Computed properties of MgFeB4 (P6/mmm)

The starting structure is that of MgB2 (P6/mmm), with 1/2 of the Mg replaced by Fe in one ordered arrangement.

How was it computed?
Structure relaxed by PBE in the program VASP. Relaxed separately: the machine-learned potential SevenNet-l3i5.

Computing times, on virtual CPUs of a shared server
Method | k-points | One run
PBE (VASP) | 15×15×6 | 2.7 min on 1 CPU
SevenNet-l3i5 | n/a | under 1 s on 1 CPU
One run is the wall time to compute the 6-atom cell from scratch, at fixed geometry with those k-points, plus any analysis of its bands, orbitals and charges, which differs between methods.

The density of states is a broadened average over interpolated bands, and can be 20% or more from the value at the Fermi level itself. Bulk MgFeB4 was computed with parallel spins. At its relaxed geometry under PBE, the lower of two antiparallel starts ends within 15 meV per magnetic atom, so the true order is left open.

Where are the atoms?
data_MgFeB4
_symmetry_space_group_name_H-M 'P6/mmm'
_symmetry_Int_Tables_number 191
_cell_length_a 3
_cell_length_b 3
_cell_length_c 6.609
_cell_angle_alpha 90
_cell_angle_beta 90
_cell_angle_gamma 120
loop_
_atom_site_label
_atom_site_fract_x
_atom_site_fract_y
_atom_site_fract_z
B1 0.3333 0.6667 0.2708
Mg1 0 0 0
Fe1 0 0 0.5

What does the calculation predict?
Property | PBE | SevenNet-l3i5
Formation energy (eV/atom) | −0.108 | −0.211
Spin moment per atom (μB) | 0.38 | n/a
Volume per atom (Å³) | 8.59 | 8.14
Bulk modulus (GPa) | n/a | 237
Density of states at E_F (states/eV per atom) | 0.43 | n/a
Highest phonon at Γ (cm⁻¹) | 649 | 780

It has no band gap in PBE, and the states at the Fermi level are mainly Fe d and B p. In Quantum ESPRESSO, PBE gives a highest TO phonon at Γ of 703 cm⁻¹.

What is known of its stability?
At 0 K, PBE finds no imaginary vibration at the zone centre, though SevenNet-l3i5 finds it unstable, with imaginary vibration in a supercell of 24 atoms (down to 93i cm⁻¹).